CsAg2Cl2I (P21/m)

The starting structure is that of CsCu2Cl2I (P2_1/m), with Cu replaced by Ag.

We optimised the atoms and lattice with plane-wave PBEsol in our DFT code, keeping the symmetry. We then ran the hybrid HSE06 (VASP) and r2SCAN (VASP) on the result. For comparison we relaxed it with the machine-learned potential PET-OMat-S.

Computing times, on virtual CPUs of a shared Intel Xeon (Granite Rapids) server
Method | k-points | One run
PBEsol (our DFT code) | 4×4×3 | 2.3 min on 1 CPU
r2SCAN (VASP) | 4×4×3 | not given
HSE06 (VASP) | 2×3×2 | not given
PET-OMat-S | n/a | under 1 s on 1 CPU
One run is the wall time to compute the 12-atom cell from scratch, at fixed geometry with those k-points, plus any analysis of its bands, orbitals and charges, which differs between methods.

Spin-orbit coupling is left out of the properties listed below, though the crystal holds I. The formation energy's elemental references include the I2 molecule.

Property | Method and value
Band gap (eV) | PBEsol gives 2.20, HSE06 gives 3.49, r2SCAN gives 2.73
Formation energy (eV/atom) | PBEsol gives −0.968, PET-OMat-S gives −1.050
Volume per atom (Å³) | PBEsol gives 31.67, PET-OMat-S gives 36.13
Mean static permittivity | PBEsol gives 7.5
Bulk modulus (GPa) | PBEsol gives 11, PET-OMat-S gives 6
Harmonic-mean electron mass (m_e) | PBEsol gives 0.411
Mean electronic permittivity | PBEsol gives 3.69

In PBEsol the gap is direct; the valence edge is mainly I p and Ag d.

At 0 K, PBEsol finds no imaginary vibration at the zone centre.

The crystal is monoclinic (P21/m). Its primitive cell in fractional coordinates:
a, b, c = 7.55, 5.767, 9.218 Å; α, β, γ = 90°, 108.74°, 90°
Cl 0.1319 0.25 0.3917
Cl 0.5913 0.25 0.724
Cl 0.8681 0.75 0.6083
Cl 0.4087 0.75 0.276
Ag 0.1133 0.4997 0.1552
Ag 0.1133 0.0003 0.1552
Ag 0.8867 0.9997 0.8448
Ag 0.8867 0.5003 0.8448
I 0.2294 0.25 0.9292
I 0.7706 0.75 0.0708
Cs 0.3271 0.75 0.6207
Cs 0.6729 0.25 0.3793

Cs has 6 Cl at 3.43 to 3.60 Å.